Relaxed structures: CdHg2Zn3Te6

One point defect at a time was put into CdHg2Zn3Te6: Hg vacancy (site 1 of 2); Cd-on-Hg antisite (site 2 of 2). The perfect cell has 36 atoms. Its lattice was held, and the atoms relaxed.

A neutral Hg vacancy (site 1 of 2) in CdHg2Zn3Te6 (P3m1), 36-atom cell, relaxed in LDA (VASP):
{"group": "P31m", "cell": {"a": 7.611, "c": 21.679}, "sites": [["Cd", "3c", 0, 0.3318, 0.1667], ["Hg", "2b", "1/3", "2/3", 0.0127], ["Hg", "3c", 0, 0.6791, 0.8268], ["Te", "1a", 0, 0, 0.3773], ["Te", "1a", 0, 0, 0.8857], ["Te", "2b", "1/3", "2/3", 0.3781], ["Te", "2b", "1/3", "2/3", 0.8759], ["Te", "3c", 0, 0.2843, 0.0402], ["Te", "3c", 0, 0.3332, 0.5374], ["Te", "3c", 0, 0.6646, 0.2191], ["Te", "3c", 0, 0.6669, 0.6968], ["Zn", "1a", 0, 0, 0.4988], ["Zn", "2b", "1/3", "2/3", 0.4993], ["Zn", "3c", 0, 0.333, 0.6593], ["Zn", "3c", 0, 0.6656, 0.3396]]}

A neutral Cd-on-Hg antisite (site 2 of 2) in CdHg2Zn3Te6 (P3m1), 36-atom cell, relaxed in LDA (VASP):
{"group": "P31m", "cell": {"a": 7.611, "c": 21.679}, "sites": [["Cd", "1a", 0, 0, 0.8217], ["Cd", "3c", 0, 0.6667, 0.1755], ["Hg", "2b", "1/3", "2/3", 0.8209], ["Hg", "3c", 0, 0.3333, 0.9981], ["Te", "1a", 0, 0, 0.224], ["Te", "1a", 0, 0, 0.6939], ["Te", "2b", "1/3", "2/3", 0.224], ["Te", "2b", "1/3", "2/3", 0.6931], ["Te", "3c", 0, 0.3323, 0.8709], ["Te", "3c", 0, 0.3333, 0.3802], ["Te", "3c", 0, 0.6665, 0.0481], ["Te", "3c", 0, 0.6667, 0.537], ["Zn", "1a", 0, 0, 0.3439], ["Zn", "2b", "1/3", "2/3", 0.3439], ["Zn", "3c", 0, 0.3334, 0.5004], ["Zn", "3c", 0, 0.6672, 0.6574]]}
